Relaxed structures: TaWN2

Superlattices of TaWN2 and TaWC2 were built with (0001) interfaces. Each has n planes of N and then n of C, and n was varied. Each stands free: its atoms and lattice relaxed, so the two kinds of layer share one in-plane lattice. The two pure crystals are given unstrained, in the same structure.

TaWCN (P3m1), 1 + 1 superlattice, unstable to distortion according to a learned potential, relaxed in LDA (VASP) (doubtful):
{"group": "P3m1", "cell": {"a": 3.099, "c": 6.0}, "sites": [["C", "1b", "1/3", "2/3", 0.0228], ["N", "1c", "2/3", "1/3", 0.5251], ["Ta", "1c", "2/3", "1/3", 0.8546], ["W", "1b", "1/3", "2/3", 0.3476]]}

TaWCN (P3m1), 2 + 2 superlattice, unstable to distortion according to a learned potential, relaxed in LDA (VASP):
{"group": "P3m1", "cell": {"a": 3.11, "c": 11.933}, "sites": [["C", "1b", "1/3", "2/3", 0.0115], ["C", "1c", "2/3", "1/3", 0.259], ["N", "1b", "1/3", "2/3", 0.5105], ["N", "1c", "2/3", "1/3", 0.7624], ["Ta", "1c", "2/3", "1/3", 0.4284], ["Ta", "1c", "2/3", "1/3", 0.9287], ["W", "1b", "1/3", "2/3", 0.1772], ["W", "1b", "1/3", "2/3", 0.6722]]}

TaWCN (P3m1), 3 + 3 superlattice, unstable to distortion according to a learned potential, relaxed in LDA (VASP):
{"group": "P3m1", "cell": {"a": 3.104, "c": 17.964}, "sites": [["C", "1b", "1/3", "2/3", 0.0074], ["C", "1b", "1/3", "2/3", 0.3422], ["C", "1c", "2/3", "1/3", 0.172], ["N", "1b", "1/3", "2/3", 0.6736], ["N", "1c", "2/3", "1/3", 0.5086], ["N", "1c", "2/3", "1/3", 0.8415], ["Ta", "1c", "2/3", "1/3", 0.2861], ["Ta", "1c", "2/3", "1/3", 0.6174], ["Ta", "1c", "2/3", "1/3", 0.9521], ["W", "1b", "1/3", "2/3", 0.1176], ["W", "1b", "1/3", "2/3", 0.4502], ["W", "1b", "1/3", "2/3", 0.7813]]}

TaWCN (P3m1), 4 + 4 superlattice, unstable to distortion according to a learned potential, relaxed in LDA (VASP):
{"group": "P3m1", "cell": {"a": 3.11, "c": 23.887}, "sites": [["C", "1b", "1/3", "2/3", 0.0053], ["C", "1b", "1/3", "2/3", 0.2568], ["C", "1c", "2/3", "1/3", 0.1289], ["C", "1c", "2/3", "1/3", 0.3803], ["N", "1b", "1/3", "2/3", 0.5056], ["N", "1b", "1/3", "2/3", 0.7549], ["N", "1c", "2/3", "1/3", 0.6306], ["N", "1c", "2/3", "1/3", 0.8809], ["Ta", "1c", "2/3", "1/3", 0.2151], ["Ta", "1c", "2/3", "1/3", 0.4648], ["Ta", "1c", "2/3", "1/3", 0.7129], ["Ta", "1c", "2/3", "1/3", 0.964], ["W", "1b", "1/3", "2/3", 0.0883], ["W", "1b", "1/3", "2/3", 0.3392], ["W", "1b", "1/3", "2/3", 0.5865], ["W", "1b", "1/3", "2/3", 0.8359]]}

TaWC2 (P3m1), relaxed in LDA (VASP) (doubtful):
{"group": "P3m1", "cell": {"a": 3.26, "c": 5.654}, "sites": [["C", "1a", 0, 0, 0.5036], ["C", "1c", "2/3", "1/3", 0.0139], ["Ta", "1a", 0, 0, 0.8677], ["W", "1c", "2/3", "1/3", 0.3648]]}
